Ti2HfMoSi4 (Pmm2)

The starting structure is that of TiSi (Pmm2), with 1/4 of the Ti replaced by Mo and 1/4 of the Ti replaced by Hf in one ordered arrangement.

How was it computed?
GPAW relaxed the cell in PBE, with GPAW's PBE PAW data sets, plane waves to 550 eV, Gaussian smearing of 0.1 eV. That geometry also served for LAK (VASP).

Computing times, on virtual CPUs of a shared server
Method | k-points | One run
PBE (GPAW) | 10×5×8 | 4.2 min on 2 CPUs
LAK (VASP) | 10×5×8 | not given
One run is the wall time to compute the 8-atom cell from scratch, at fixed geometry with those k-points, plus any analysis of its bands, orbitals and charges, which differs between methods.

A machine-learned potential finds that this structure, once disturbed, distorts and gains at least 236 meV per atom. The density of states is a broadened average over interpolated bands, and can be 20% or more from the value at the Fermi level itself.

What does the calculation predict?
Method | Formation energy (eV/atom) | Volume per atom (Å³) | Density of states at E_F (states/eV per atom)
PBE | −0.383 | 15.57 | 0.64
LAK | n/a | n/a | 0.53

It has no band gap in PBE, and the states at the Fermi level are mainly Ti d and Mo d. The machine-learned potential SevenNet-l3i5 has no result, as it relaxes the crystal to another structure.

Where are the atoms?
The crystal is orthorhombic (Pmm2). Its primitive cell in POSCAR format:
Ti2HfMoSi4
1.0
3.5896 0 0
0 7.5021 0
0 0 4.6247
Si Ti Mo Hf
4 2 1 1
Direct
0 0.7411 0.5993
0 0.2589 0.5993
0.5 0.2537 0.0186
0.5 0.7463 0.0186
0 0.5 0.086
0 0 0.0119
0.5 0.5 0.5697
0.5 0 0.5027